Relaxed structures: CaSnO3

The amount of Gd in CaSnO3 was varied, by putting it in place of one Ca atom in cells of 40 and 20 atoms. In each cell the atoms and the lattice relaxed.

CaSnO3 (R-3), relaxed in PBEsol:
{"group": "R-3", "cell": {"a": 5.504, "c": 15.232}, "sites": [["Ca", "6c", 0, 0, 0.1375], ["O", "18f", 0.0206, 0.6323, 0.9233], ["Sn", "6c", 0, 0, 0.346]]}

CaSnO3 (R-3), relaxed in r2SCAN0:
{"group": "R-3", "cell": {"a": 5.463, "c": 15.233}, "sites": [["Ca", "6c", 0, 0, 0.1377], ["O", "18f", 0.019, 0.63, 0.9246], ["Sn", "6c", 0, 0, 0.3453]]}

Gd substituting for Ca in CaSnO3 (R-3), 12.5% Gd, spin-polarized, relaxed in PBEsol:
{"group": "R3", "cell": {"a": 11.093, "c": 15.179}, "sites": [["Ca", "3a", 0, 0, 0.8623], ["Ca", "9b", 0.1671, 0.832, 0.4704], ["Ca", "9b", 0.169, 0.3395, 0.197], ["Gd", "3a", 0, 0, 0.1377], ["O", "9b", 0.01, 0.1905, 0.0782], ["O", "9b", 0.0117, 0.6947, 0.0767], ["O", "9b", 0.0169, 0.1559, 0.7436], ["O", "9b", 0.028, 0.3509, 0.5909], ["O", "9b", 0.0295, 0.8521, 0.589], ["O", "9b", 0.1507, 0.6779, 0.59], ["O", "9b", 0.1532, 0.1389, 0.2547], ["O", "9b", 0.1793, 0.0276, 0.4096], ["Sn", "3a", 0, 0, 0.3496], ["Sn", "3a", 0, 0, 0.6536], ["Sn", "9b", 0.001, 0.501, 0.3466], ["Sn", "9b", 0.1659, 0.8321, 0.9855]]}

Gd substituting for Ca in CaSnO3 (R-3), 12.5% Gd, spin-polarized, relaxed in r2SCAN:
{"group": "R3", "cell": {"a": 11.096, "c": 15.244}, "sites": [["Ca", "3a", 0, 0, 0.8622], ["Ca", "9b", 0.1672, 0.8319, 0.4705], ["Ca", "9b", 0.1692, 0.34, 0.197], ["Gd", "3a", 0, 0, 0.1376], ["O", "9b", 0.0095, 0.1905, 0.0775], ["O", "9b", 0.0112, 0.6949, 0.0759], ["O", "9b", 0.0176, 0.1564, 0.7429], ["O", "9b", 0.0281, 0.3516, 0.5917], ["O", "9b", 0.0299, 0.853, 0.5898], ["O", "9b", 0.1501, 0.6775, 0.5908], ["O", "9b", 0.1535, 0.1387, 0.2554], ["O", "9b", 0.1789, 0.0278, 0.4088], ["Sn", "3a", 0, 0, 0.3493], ["Sn", "3a", 0, 0, 0.654], ["Sn", "9b", 0.001, 0.5009, 0.3462], ["Sn", "9b", 0.1659, 0.8319, 0.9858]]}

Gd substituting for Ca in CaSnO3 (R-3), 12.5% Gd, spin-polarized, relaxed in r2SCAN0:
{"group": "R3", "cell": {"a": 11.017, "c": 15.182}, "sites": [["Ca", "3a", 0, 0, 0.8622], ["Ca", "9b", 0.1671, 0.8317, 0.4705], ["Ca", "9b", 0.1692, 0.3402, 0.1968], ["Gd", "3a", 0, 0, 0.1383], ["O", "9b", 0.0089, 0.1904, 0.0767], ["O", "9b", 0.0105, 0.6952, 0.0753], ["O", "9b", 0.0182, 0.1567, 0.7422], ["O", "9b", 0.0287, 0.3521, 0.5921], ["O", "9b", 0.0299, 0.8536, 0.5906], ["O", "9b", 0.1496, 0.6774, 0.5914], ["O", "9b", 0.1544, 0.1388, 0.256], ["O", "9b", 0.1795, 0.0284, 0.4083], ["Sn", "3a", 0, 0, 0.3496], ["Sn", "3a", 0, 0, 0.6544], ["Sn", "9b", 0.0009, 0.5008, 0.3458], ["Sn", "9b", 0.1659, 0.832, 0.9861]]}

Gd substituting for Ca in CaSnO3 (R-3), 12.5% Gd, spin-polarized, relaxed in HSE06:
{"group": "R3", "cell": {"a": 11.077, "c": 15.275}, "sites": [["Ca", "3a", 0, 0, 0.8626], ["Ca", "9b", 0.1672, 0.8318, 0.4704], ["Ca", "9b", 0.1694, 0.3402, 0.197], ["Gd", "3a", 0, 0, 0.1385], ["O", "9b", 0.0089, 0.1896, 0.0768], ["O", "9b", 0.0106, 0.6945, 0.0752], ["O", "9b", 0.0179, 0.1567, 0.7424], ["O", "9b", 0.0282, 0.3515, 0.5922], ["O", "9b", 0.0296, 0.8533, 0.5905], ["O", "9b", 0.1497, 0.6774, 0.5911], ["O", "9b", 0.1541, 0.1388, 0.2557], ["O", "9b", 0.1793, 0.0282, 0.4085], ["Sn", "3a", 0, 0, 0.3494], ["Sn", "3a", 0, 0, 0.6545], ["Sn", "9b", 0.0009, 0.5009, 0.3458], ["Sn", "9b", 0.1659, 0.832, 0.9861]]}

Gd substituting for Ca in CaSnO3 (R-3), 25% Gd, spin-polarized, relaxed in PBEsol:
20
Lattice="2.7945 4.8403 0 2.7945 -4.8403 0 -2.7945 1.6134 -10.0732" pbc="T T T"
Sn 0 0 -9.835
O 1.838 -0.303 -8.863
O -0.657 1.743 -8.863
O 1.613 3.4 -8.863
Ca 2.795 1.613 -8.071
Gd 0 3.227 -7.095
O 0.708 -1.735 -6.234
O 1.149 1.481 -6.234
O 0.938 5.094 -6.234
Sn 0 0 -5.25
Sn 2.795 1.613 -4.806
O 1.851 -3.475 -3.903
O 1.654 0.134 -3.903
O 2.084 3.34 -3.903
Ca 2.795 -1.613 -2.936
Ca 0 0 -2.083
O 1.146 -1.738 -1.134
O 3.511 -0.123 -1.134
O 0.932 1.862 -1.134
Sn 2.795 1.613 -0.254

Gd substituting for Ca in CaSnO3 (R-3), 25% Gd, spin-polarized, relaxed in r2SCAN:
20
Lattice="2.798 4.8462 0 2.798 -4.8462 0 -2.798 1.6154 -10.1084" pbc="T T T"
Sn 0 0 -9.871
O 1.833 -0.308 -8.902
O -0.65 1.741 -8.902
O 1.615 3.413 -8.902
Ca 2.798 1.615 -8.104
Gd 0 3.231 -7.117
O 0.711 -1.736 -6.249
O 1.147 1.484 -6.249
O 0.939 5.098 -6.249
Sn 0 0 -5.266
Sn 2.798 1.615 -4.825
O 1.851 -3.479 -3.93
O 1.657 0.137 -3.93
O 2.088 3.343 -3.93
Ca 2.798 -1.615 -2.943
Ca 0 0 -2.095
O 1.147 -1.744 -1.123
O 3.512 -0.121 -1.123
O 0.937 1.865 -1.123
Sn 2.798 1.615 -0.252

Gd substituting for Ca in CaSnO3 (R-3), 25% Gd, spin-polarized, relaxed in r2SCAN0:
20
Lattice="2.7805 4.8159 0 2.7805 -4.8159 0 -2.7805 1.6053 -10.0589" pbc="T T T"
Sn 0 0 -9.822
O 1.815 -0.315 -8.86
O -0.635 1.729 -8.86
O 1.6 3.401 -8.86
Ca 2.78 1.605 -8.077
Gd 0 3.211 -7.076
O 0.7 -1.721 -6.214
O 1.141 1.467 -6.214
O 0.94 5.071 -6.214
Sn 0 0 -5.239
Sn 2.78 1.605 -4.81
O 1.836 -3.457 -3.927
O 1.649 0.139 -3.927
O 2.076 3.319 -3.927
Ca 2.78 -1.605 -2.923
Ca 0 0 -2.086
O 1.138 -1.736 -1.103
O 3.489 -0.118 -1.103
O 0.934 1.854 -1.103
Sn 2.78 1.605 -0.245

Gd substituting for Ca in CaSnO3 (R-3), 25% Gd, spin-polarized, relaxed in HSE06:
20
Lattice="2.7944 4.8401 0 2.7944 -4.8401 0 -2.7944 1.6134 -10.1256" pbc="T T T"
Sn 0 0 -9.892
O 1.829 -0.31 -8.92
O -0.646 1.739 -8.92
O 1.612 3.411 -8.92
Ca 2.794 1.613 -8.124
Gd 0 3.227 -7.133
O 0.72 -1.732 -6.254
O 1.14 1.489 -6.254
O 0.935 5.083 -6.254
Sn 0 0 -5.27
Sn 2.794 1.613 -4.842
O 1.842 -3.476 -3.946
O 1.657 0.143 -3.946
O 2.09 3.333 -3.946
Ca 2.794 -1.613 -2.952
Ca 0 0 -2.095
O 1.143 -1.746 -1.115
O 3.506 -0.117 -1.115
O 0.94 1.863 -1.115
Sn 2.794 1.613 -0.245
